Relaxed structures: K2NaLiSSe

Biaxial strain was applied to K2NaLiSSe in the (100) plane. Positive strain is tensile. Indices refer to the conventional cell of the ordered crystal (Pmm2). On the tetragonal axes of the simpler crystal in which Na and Li aren't told apart, (100) is of the type {100}. The atoms and the rest of the lattice relaxed, so that the only stress is the imposed one.

K2NaLiSSe (Pmm2), relaxed in WC (GPAW):
{"group": "Pmm2", "cell": {"a": 4.514, "b": 4.514, "c": 7.331}, "sites": [["K", "1a", 0, 0, 0.0065], ["K", "1d", 0.5, 0.5, 0.3103], ["Li", "1b", 0, 0.5, 0.6697], ["Na", "1c", 0.5, 0, 0.6718], ["S", "1d", 0.5, 0.5, 0.872], ["Se", "1a", 0, 0, 0.4524]]}

K2NaLiSSe (Pmm2), relaxed in r2SCAN+D3(BJ) (our DFT code):
{"group": "Pmm2", "cell": {"a": 4.506, "b": 4.507, "c": 7.262}, "sites": [["K", "1a", 0, 0, 0.9948], ["K", "1d", 0.5, 0.5, 0.689], ["Li", "1c", 0.5, 0, 0.3306], ["Na", "1b", 0, 0.5, 0.3279], ["S", "1d", 0.5, 0.5, 0.1294], ["Se", "1a", 0, 0, 0.5455]]}

K2NaLiSSe (Pmm2), relaxed in vdW-DF-C09 (SIESTA):
{"group": "Pmm2", "cell": {"a": 4.518, "b": 4.519, "c": 7.307}, "sites": [["K", "1a", 0, 0, 0.0057], ["K", "1d", 0.5, 0.5, 0.3114], ["Li", "1b", 0, 0.5, 0.6695], ["Na", "1c", 0.5, 0, 0.6716], ["S", "1d", 0.5, 0.5, 0.873], ["Se", "1a", 0, 0, 0.4516]]}

K2NaLiSSe (Pmm2), -1% biaxial strain in the (100) plane, relaxed in r2SCAN (our DFT code):
{"group": "Pmm2", "cell": {"a": 4.507, "b": 4.579, "c": 7.262}, "sites": [["K", "1a", 0, 0, 0.0047], ["K", "1d", 0.5, 0.5, 0.3124], ["Li", "1b", 0, 0.5, 0.6705], ["Na", "1c", 0.5, 0, 0.6725], ["S", "1d", 0.5, 0.5, 0.8684], ["Se", "1a", 0, 0, 0.4542]]}

K2NaLiSSe (Pmm2), -1% biaxial strain in the (100) plane, relaxed in PBEsol (our DFT code):
{"group": "Pmm2", "cell": {"a": 4.467, "b": 4.54, "c": 7.24}, "sites": [["K", "1a", 0, 0, 0.0056], ["K", "1d", 0.5, 0.5, 0.3116], ["Li", "1b", 0, 0.5, 0.6708], ["Na", "1c", 0.5, 0, 0.6724], ["S", "1d", 0.5, 0.5, 0.8702], ["Se", "1a", 0, 0, 0.452]]}

K2NaLiSSe (Pmm2), -1% biaxial strain in the (100) plane, relaxed in WC (GPAW):
{"group": "Pmm2", "cell": {"a": 4.471, "b": 4.544, "c": 7.249}, "sites": [["K", "1a", 0, 0, 0.0062], ["K", "1d", 0.5, 0.5, 0.311], ["Li", "1b", 0, 0.5, 0.6708], ["Na", "1c", 0.5, 0, 0.6725], ["S", "1d", 0.5, 0.5, 0.8711], ["Se", "1a", 0, 0, 0.4512]]}

K2NaLiSSe (Pmm2), -1% biaxial strain in the (100) plane, relaxed in r2SCAN+D3(BJ) (our DFT code):
{"group": "Pmm2", "cell": {"a": 4.461, "b": 4.535, "c": 7.193}, "sites": [["K", "1a", 0, 0, 0.0048], ["K", "1d", 0.5, 0.5, 0.3117], ["Li", "1b", 0, 0.5, 0.6704], ["Na", "1c", 0.5, 0, 0.6729], ["S", "1d", 0.5, 0.5, 0.8696], ["Se", "1a", 0, 0, 0.4533]]}

K2NaLiSSe (Pmm2), -1% biaxial strain in the (100) plane, relaxed in vdW-DF-C09 (SIESTA):
{"group": "Pmm2", "cell": {"a": 4.474, "b": 4.547, "c": 7.23}, "sites": [["K", "1a", 0, 0, 0.0053], ["K", "1d", 0.5, 0.5, 0.3122], ["Li", "1b", 0, 0.5, 0.6703], ["Na", "1c", 0.5, 0, 0.6723], ["S", "1d", 0.5, 0.5, 0.872], ["Se", "1a", 0, 0, 0.4506]]}

K2NaLiSSe (Pmm2), -0.5% biaxial strain in the (100) plane, relaxed in r2SCAN (our DFT code):
{"group": "Pmm2", "cell": {"a": 4.53, "b": 4.565, "c": 7.299}, "sites": [["K", "1a", 0, 0, 0.0048], ["K", "1d", 0.5, 0.5, 0.312], ["Li", "1b", 0, 0.5, 0.6699], ["Na", "1c", 0.5, 0, 0.6722], ["S", "1d", 0.5, 0.5, 0.8689], ["Se", "1a", 0, 0, 0.4548]]}

K2NaLiSSe (Pmm2), -0.5% biaxial strain in the (100) plane, relaxed in PBEsol (our DFT code):
{"group": "Pmm2", "cell": {"a": 4.489, "b": 4.525, "c": 7.276}, "sites": [["K", "1a", 0, 0, 0.0057], ["K", "1d", 0.5, 0.5, 0.3113], ["Li", "1b", 0, 0.5, 0.6703], ["Na", "1c", 0.5, 0, 0.6721], ["S", "1d", 0.5, 0.5, 0.8707], ["Se", "1a", 0, 0, 0.4527]]}

K2NaLiSSe (Pmm2), -0.5% biaxial strain in the (100) plane, relaxed in WC (GPAW):
{"group": "Pmm2", "cell": {"a": 4.493, "b": 4.53, "c": 7.286}, "sites": [["K", "1a", 0, 0, 0.0063], ["K", "1d", 0.5, 0.5, 0.3107], ["Li", "1b", 0, 0.5, 0.6703], ["Na", "1c", 0.5, 0, 0.6721], ["S", "1d", 0.5, 0.5, 0.8715], ["Se", "1a", 0, 0, 0.4518]]}

K2NaLiSSe (Pmm2), -0.5% biaxial strain in the (100) plane, relaxed in r2SCAN+D3(BJ) (our DFT code):
{"group": "Pmm2", "cell": {"a": 4.483, "b": 4.52, "c": 7.229}, "sites": [["K", "1a", 0, 0, 0.005], ["K", "1d", 0.5, 0.5, 0.3113], ["Li", "1b", 0, 0.5, 0.6699], ["Na", "1c", 0.5, 0, 0.6724], ["S", "1d", 0.5, 0.5, 0.8701], ["Se", "1a", 0, 0, 0.4539]]}

K2NaLiSSe (Pmm2), -0.5% biaxial strain in the (100) plane, relaxed in vdW-DF-C09 (SIESTA):
{"group": "Pmm2", "cell": {"a": 4.497, "b": 4.533, "c": 7.267}, "sites": [["K", "1a", 0, 0, 0.0055], ["K", "1d", 0.5, 0.5, 0.3118], ["Li", "1b", 0, 0.5, 0.6698], ["Na", "1c", 0.5, 0, 0.6719], ["S", "1d", 0.5, 0.5, 0.8725], ["Se", "1a", 0, 0, 0.451]]}

K2NaLiSSe (Pmm2), +0.5% biaxial strain in the (100) plane, relaxed in r2SCAN (our DFT code):
{"group": "Pmm2", "cell": {"a": 4.536, "b": 4.575, "c": 7.372}, "sites": [["K", "1a", 0, 0, 0.9951], ["K", "1d", 0.5, 0.5, 0.6887], ["Li", "1c", 0.5, 0, 0.3316], ["Na", "1b", 0, 0.5, 0.3282], ["S", "1d", 0.5, 0.5, 0.13], ["Se", "1a", 0, 0, 0.5438]]}

K2NaLiSSe (Pmm2), +0.5% biaxial strain in the (100) plane, relaxed in PBEsol (our DFT code):
{"group": "Pmm2", "cell": {"a": 4.497, "b": 4.534, "c": 7.349}, "sites": [["K", "1a", 0, 0, 0.9942], ["K", "1d", 0.5, 0.5, 0.6893], ["Li", "1c", 0.5, 0, 0.3311], ["Na", "1b", 0, 0.5, 0.3283], ["S", "1d", 0.5, 0.5, 0.1283], ["Se", "1a", 0, 0, 0.546]]}

K2NaLiSSe (Pmm2), +0.5% biaxial strain in the (100) plane, relaxed in WC (GPAW):
{"group": "Pmm2", "cell": {"a": 4.502, "b": 4.539, "c": 7.359}, "sites": [["K", "1a", 0, 0, 0.9936], ["K", "1d", 0.5, 0.5, 0.6899], ["Li", "1c", 0.5, 0, 0.3309], ["Na", "1b", 0, 0.5, 0.3284], ["S", "1d", 0.5, 0.5, 0.1275], ["Se", "1a", 0, 0, 0.5469]]}

K2NaLiSSe (Pmm2), +0.5% biaxial strain in the (100) plane, relaxed in r2SCAN+D3(BJ) (our DFT code):
{"group": "Pmm2", "cell": {"a": 4.492, "b": 4.529, "c": 7.302}, "sites": [["K", "1a", 0, 0, 0.9947], ["K", "1d", 0.5, 0.5, 0.6894], ["Li", "1c", 0.5, 0, 0.3313], ["Na", "1b", 0, 0.5, 0.3282], ["S", "1d", 0.5, 0.5, 0.1289], ["Se", "1a", 0, 0, 0.5449]]}

K2NaLiSSe (Pmm2), +0.5% biaxial strain in the (100) plane, relaxed in vdW-DF-C09 (SIESTA):
{"group": "Pmm2", "cell": {"a": 4.506, "b": 4.542, "c": 7.34}, "sites": [["K", "1a", 0, 0, 0.9942], ["K", "1d", 0.5, 0.5, 0.6889], ["Li", "1c", 0.5, 0, 0.3309], ["Na", "1b", 0, 0.5, 0.3288], ["S", "1d", 0.5, 0.5, 0.1267], ["Se", "1a", 0, 0, 0.5479]]}

K2NaLiSSe (Pmm2), +1% biaxial strain in the (100) plane, relaxed in r2SCAN (our DFT code):
{"group": "Pmm2", "cell": {"a": 4.522, "b": 4.598, "c": 7.409}, "sites": [["K", "1a", 0, 0, 0.9951], ["K", "1d", 0.5, 0.5, 0.689], ["Li", "1c", 0.5, 0, 0.3324], ["Na", "1b", 0, 0.5, 0.3282], ["S", "1d", 0.5, 0.5, 0.1294], ["Se", "1a", 0, 0, 0.5431]]}

K2NaLiSSe (Pmm2), +1% biaxial strain in the (100) plane, relaxed in PBEsol (our DFT code):
{"group": "Pmm2", "cell": {"a": 4.483, "b": 4.557, "c": 7.386}, "sites": [["K", "1a", 0, 0, 0.9943], ["K", "1d", 0.5, 0.5, 0.6896], ["Li", "1c", 0.5, 0, 0.3319], ["Na", "1b", 0, 0.5, 0.3285], ["S", "1d", 0.5, 0.5, 0.1277], ["Se", "1a", 0, 0, 0.5453]]}

K2NaLiSSe (Pmm2), +1% biaxial strain in the (100) plane, relaxed in WC (GPAW):
{"group": "Pmm2", "cell": {"a": 4.488, "b": 4.561, "c": 7.396}, "sites": [["K", "1a", 0, 0, 0.9937], ["K", "1d", 0.5, 0.5, 0.6902], ["Li", "1c", 0.5, 0, 0.3315], ["Na", "1b", 0, 0.5, 0.3286], ["S", "1d", 0.5, 0.5, 0.127], ["Se", "1a", 0, 0, 0.5463]]}

K2NaLiSSe (Pmm2), +1% biaxial strain in the (100) plane, relaxed in r2SCAN+D3(BJ) (our DFT code):
{"group": "Pmm2", "cell": {"a": 4.478, "b": 4.551, "c": 7.338}, "sites": [["K", "1a", 0, 0, 0.9946], ["K", "1d", 0.5, 0.5, 0.6898], ["Li", "1c", 0.5, 0, 0.3319], ["Na", "1b", 0, 0.5, 0.3284], ["S", "1d", 0.5, 0.5, 0.1283], ["Se", "1a", 0, 0, 0.5443]]}

K2NaLiSSe (Pmm2), +1% biaxial strain in the (100) plane, relaxed in vdW-DF-C09 (SIESTA):
{"group": "Pmm2", "cell": {"a": 4.492, "b": 4.565, "c": 7.376}, "sites": [["K", "1a", 0, 0, 0.9941], ["K", "1d", 0.5, 0.5, 0.6893], ["Li", "1c", 0.5, 0, 0.3315], ["Na", "1b", 0, 0.5, 0.329], ["S", "1d", 0.5, 0.5, 0.1261], ["Se", "1a", 0, 0, 0.5473]]}

K2NaLiSSe (Pmm2), +1% biaxial strain in the (100) plane, other dimensions held, relaxed in r2SCAN (our DFT code):
{"group": "Pmm2", "cell": {"a": 4.55, "b": 4.598, "c": 7.409}, "sites": [["K", "1a", 0, 0, 0.9952], ["K", "1d", 0.5, 0.5, 0.6884], ["Li", "1c", 0.5, 0, 0.3319], ["Na", "1b", 0, 0.5, 0.3282], ["S", "1d", 0.5, 0.5, 0.1303], ["Se", "1a", 0, 0, 0.5432]]}

K2NaLiSSe (Pmm2), +1% biaxial strain in the (100) plane, other dimensions held, relaxed in PBEsol (our DFT code):
{"group": "Pmm2", "cell": {"a": 4.511, "b": 4.557, "c": 7.386}, "sites": [["K", "1a", 0, 0, 0.9944], ["K", "1d", 0.5, 0.5, 0.6891], ["Li", "1c", 0.5, 0, 0.3314], ["Na", "1b", 0, 0.5, 0.3284], ["S", "1d", 0.5, 0.5, 0.1286], ["Se", "1a", 0, 0, 0.5454]]}

K2NaLiSSe (Pmm2), +1% biaxial strain in the (100) plane, other dimensions held, relaxed in WC (GPAW):
{"group": "Pmm2", "cell": {"a": 4.516, "b": 4.561, "c": 7.396}, "sites": [["K", "1a", 0, 0, 0.9938], ["K", "1d", 0.5, 0.5, 0.6897], ["Li", "1c", 0.5, 0, 0.3311], ["Na", "1b", 0, 0.5, 0.3285], ["S", "1d", 0.5, 0.5, 0.1279], ["Se", "1a", 0, 0, 0.5463]]}

K2NaLiSSe (Pmm2), +1% biaxial strain in the (100) plane, other dimensions held, relaxed in r2SCAN+D3(BJ) (our DFT code):
{"group": "Pmm2", "cell": {"a": 4.505, "b": 4.551, "c": 7.338}, "sites": [["K", "1a", 0, 0, 0.9947], ["K", "1d", 0.5, 0.5, 0.6893], ["Li", "1c", 0.5, 0, 0.3315], ["Na", "1b", 0, 0.5, 0.3282], ["S", "1d", 0.5, 0.5, 0.1291], ["Se", "1a", 0, 0, 0.5444]]}

K2NaLiSSe (Pmm2), +1% biaxial strain in the (100) plane, other dimensions held, relaxed in vdW-DF-C09 (SIESTA):
{"group": "Pmm2", "cell": {"a": 4.52, "b": 4.565, "c": 7.376}, "sites": [["K", "1a", 0, 0, 0.9943], ["K", "1d", 0.5, 0.5, 0.6889], ["Li", "1c", 0.5, 0, 0.3312], ["Na", "1b", 0, 0.5, 0.3288], ["S", "1d", 0.5, 0.5, 0.1269], ["Se", "1a", 0, 0, 0.5473]]}
